Relaxed structures: SrAl2Si2

In SrAl2Si2, every Sr atom was replaced by Ca or Y. Each began in the structure of SrAl2Si2, and the atoms and the lattice relaxed within its symmetry.

SrAl2Si2 (P-3m1), relaxed in vdW-DF-C09 (SIESTA):
{"group": "P-3m1", "cell": {"a": 4.205, "c": 7.308}, "sites": [["Al", "2d", "1/3", "2/3", 0.6277], ["Si", "2d", "1/3", "2/3", 0.271], ["Sr", "1a", 0, 0, 0]]}

CaAl2Si2 (P-3m1), relaxed in r2SCAN (VASP):
{"group": "P-3m1", "cell": {"a": 4.137, "c": 7.108}, "sites": [["Al", "2d", "1/3", "2/3", 0.6285], ["Ca", "1a", 0, 0, 0], ["Si", "2d", "1/3", "2/3", 0.2659]]}

CaAl2Si2 (P-3m1), relaxed in vdW-DF-C09 (SIESTA):
{"group": "P-3m1", "cell": {"a": 4.155, "c": 6.961}, "sites": [["Al", "2d", "1/3", "2/3", 0.6327], ["Ca", "1a", 0, 0, 0], ["Si", "2d", "1/3", "2/3", 0.2581]]}

YAl2Si2 (P-3m1), relaxed in vdW-DF-C09 (SIESTA):
{"group": "P-3m1", "cell": {"a": 4.201, "c": 6.503}, "sites": [["Al", "2d", "1/3", "2/3", 0.646], ["Si", "2d", "1/3", "2/3", 0.2555], ["Y", "1a", 0, 0, 0]]}

CaAl2Si2 (P-3m1), held on the lattice of SrAl2Si2, relaxed in r2SCAN (VASP):
{"group": "P-3m1", "cell": {"a": 4.187, "c": 7.444}, "sites": [["Al", "2d", "1/3", "2/3", 0.626], ["Ca", "1a", 0, 0, 0], ["Si", "2d", "1/3", "2/3", 0.2721]]}

CaAl2Si2 (P-3m1), held on the lattice of SrAl2Si2, relaxed in vdW-DF-C09 (SIESTA):
{"group": "P-3m1", "cell": {"a": 4.205, "c": 7.308}, "sites": [["Al", "2d", "1/3", "2/3", 0.6292], ["Ca", "1a", 0, 0, 0], ["Si", "2d", "1/3", "2/3", 0.2645]]}
